Tetragonal Hf2PdSi2 from first principles

The starting structure is a calculated one from the Alexandria database (agm003018390).

The geometry is from r2SCAN (VASP, 500 eV cutoff) under symmetry constraints. Values from the machine-learned potential SevenNet-l3i5 follow a separate relaxation.

Computing times, on virtual CPUs of a shared Intel Xeon server
Method | k-points | One run
r2SCAN (VASP) | 5×5×8 | not given
r2SCAN (GPAW) | 5×5×8 | 1.8 min on 8 CPUs
revTPSS (VASP) | 5×5×8 | not given
SevenNet-l3i5 | n/a | under 1 s on 1 CPU
PBEsol+DMFT (w2dynamics) | 10×6×6 | not given
One run is the wall time to compute the 10-atom cell from scratch, at fixed geometry with those k-points, plus any analysis of its bands, orbitals and charges, which differs between methods. DMFT's k-points and times are for primitive cells, which can have fewer atoms, and one run covers its bands and all the iterations of its loop.

The density of states is a broadened average over interpolated bands, and can be 20% or more from the value at the Fermi level itself.

The crystal is tetragonal, P4/mbm (No. 127), with a = 6.401 Å, c = 3.997 Å. Its sites are Si 4h (0.129, 0.371, 1/2); Pd 2b (0, 0, 1/2); Hf 4g (0.328, 0.172, 0).

At 0 K, SevenNet-l3i5 finds no imaginary vibration in a supercell of 80 atoms.

Method | Formation energy (eV/atom) | Volume per atom (Å³) | Bulk modulus (GPa) | Density of states at E_F (states/eV per atom)
r2SCAN | −0.884 | 16.38 | n/a | 0.32
SevenNet-l3i5 | −0.882 | 16.67 | 152 | n/a

It has no band gap in r2SCAN, and the states at the Fermi level are mainly Hf d and Pd d. Dynamical mean-field theory (PBEsol+DMFT in w2dynamics; U = 5.1 eV and J = 0.7 eV on Pd d) describes the paramagnet at 600 K. Such results depend on U and J. The paramagnet is a Fermi liquid. It has a mass enhancement of 1.0 and no large unscreened d moment.